Relaxed structures: C2F3N

In C2F3N at 3 GPa, every F atom was replaced by Cl or Br. Each began in the structure of C2F3N, and the atoms and the lattice relaxed at 3 GPa within its symmetry.

C2Br3N (Cmc21), at 3 GPa, relaxed in HSE06+D3 (VASP):
{"group": "Cmc2_1", "cell": {"a": 6.995, "b": 7.112, "c": 9.953}, "sites": [["Br", "4a", 0, 0.2292, 0.4924], ["Br", "8b", 0.2251, 0.0033, 0.7167], ["C", "4a", 0, 0.0095, 0.6051], ["C", "4a", 0, 0.1571, 0.0218], ["N", "4a", 0, 0.2908, 0.9562]]}

C2Br3N (Cmc21), at 3 GPa, relaxed in rVV10 (our DFT code):
{"group": "Cmc2_1", "cell": {"a": 6.836, "b": 7.046, "c": 9.807}, "sites": [["Br", "4a", 0, 0.2417, 0.4853], ["Br", "8b", 0.2358, 0.0118, 0.7209], ["C", "4a", 0, 0.0162, 0.6043], ["C", "4a", 0, 0.1534, 0.0216], ["N", "4a", 0, 0.2911, 0.956]]}

C2Br3N (Cmc21), at 3 GPa, relaxed in r2SCAN+D3(BJ) (our DFT code):
{"group": "Cmc2_1", "cell": {"a": 6.828, "b": 7.087, "c": 9.821}, "sites": [["Br", "4a", 0, 0.2384, 0.4862], ["Br", "8b", 0.2327, 0.0156, 0.7186], ["C", "4a", 0, 0.0191, 0.6046], ["C", "4a", 0, 0.1495, 0.0227], ["N", "4a", 0, 0.2856, 0.9581]]}
